Relaxed structures: InBiSe2

In InBiSe2, every Bi atom was replaced by Sc or Sb. Each began in the structure of InBiSe2, and the atoms and the lattice relaxed within its symmetry.

InBiSe2 (C2/m), relaxed in r2SCAN (VASP):
{"group": "C2/m", "cell": {"a": 17.551, "b": 4.138, "c": 6.808, "beta": 91.75}, "sites": [["Bi", "4i", 0.247, 0, 0.6668], ["In", "2a", 0, 0, 0], ["In", "2d", 0, 0.5, 0.5], ["Se", "4i", 0.0843, 0.5, 0.1759], ["Se", "4i", 0.0865, 0, 0.6657]]}

InBiSe2 (C2/m), relaxed in PBEsol (VASP):
{"group": "C2/m", "cell": {"a": 17.471, "b": 4.094, "c": 6.778, "beta": 93.82}, "sites": [["Bi", "4i", 0.2488, 0, 0.6689], ["In", "2a", 0, 0, 0], ["In", "2d", 0, 0.5, 0.5], ["Se", "4i", 0.0851, 0.5, 0.1823], ["Se", "4i", 0.087, 0, 0.673]]}

InScSe2 (started in C2/m), relaxed in PBEsol (VASP) (doubtful: it relaxed to a cell whose proportions differ from the given one's by over 8%):
{"group": "P-3m1", "cell": {"a": 3.84, "c": 7.718}, "sites": [["In", "1a", 0, 0, 0], ["Sc", "1b", 0, 0, 0.5], ["Se", "2d", "1/3", "2/3", 0.6992]]}

InSbSe2 (C2/m), unstable to distortion according to a learned potential, relaxed in PBEsol (VASP):
{"group": "C2/m", "cell": {"a": 17.203, "b": 4.044, "c": 6.81, "beta": 90.39}, "sites": [["In", "2a", 0, 0, 0], ["In", "2d", 0, 0.5, 0.5], ["Sb", "4i", 0.2461, 0, 0.6547], ["Se", "4i", 0.0859, 0.5, 0.1728], ["Se", "4i", 0.0898, 0, 0.6594]]}
